Computed properties of Pb3Ge7C2 (Cm)

This crystal was built from Sn3Ge7C2 (Cm; itself made from Ge by substitution) by replacing Sn by Pb.

Method
r2SCAN: meta-GGA DFT (VASP), gave the structure
PBE: plane-wave DFT (GPAW), relaxed for itself

Computing times, on virtual CPUs of a shared server
Method | k-points | One run
r2SCAN (VASP) | 8×8×3 | not given
r2SCAN (GPAW) | 8×8×3 | 11 min on 8 CPUs
PBE (GPAW) | 8×8×3 | 3.7 min on 8 CPUs
rSCAN (GPAW) | 8×8×3 | 10 min on 8 CPUs
One run is the wall time to compute the 12-atom cell from scratch, at fixed geometry with those k-points, plus any analysis of its bands, orbitals and charges, which differs between methods.

The cell's proportions changed by 34% as it relaxed. A machine-learned potential finds that this structure, once disturbed, distorts and gains at least 13 meV per atom. The density of states is a broadened average over interpolated bands, and can be 20% or more from the value at the Fermi level itself. The formation energy's elemental references include diamond-cubic C.

Structure
{"space_group": "Cm (No. 8)", "abc_angstrom": [16.592, 3.478, 10.02], "angles": [90, 108.66, 90], "sites": [["C", "2a", 0.6707, 0, 0.7223], ["C", "2a", 0.8697, 0, 0.7489], ["Ge", "2a", 0.4175, 0, 0.8215], ["Ge", "2a", 0.7091, 0, 0.9251], ["Ge", "2a", 0.5712, 0, 0.9849], ["Ge", "2a", 0.7533, 0, 0.6242], ["Ge", "2a", 0.3484, 0, 0.3483], ["Ge", "2a", 0.9583, 0, 0.4119], ["Ge", "2a", 0.2245, 0, 0.4356], ["Pb", "2a", 0.3467, 0, 0.068], ["Pb", "2a", 0.0697, 0, 0.689], ["Pb", "2a", 0.0611, 0, 0.2203]]}

Stability
At 0 K, the machine-learned potential PET-OMAD-S finds it unstable, with imaginary vibration in a supercell of 48 atoms (down to 85i cm⁻¹). In r2SCAN it is unstable against its elements.

Properties
Property | Method and value
Formation energy (eV/atom) | r2SCAN gives 0.577, PBE gives 0.549
Volume per atom (Å³) | r2SCAN gives 22.82, PBE gives 23.67
Density of states within 0.4 eV of E_F (states/eV per atom) | r2SCAN gives 0.32, PBE gives 0.33

It has no band gap in r2SCAN, and the states at the Fermi level are mainly Ge p and Pb p.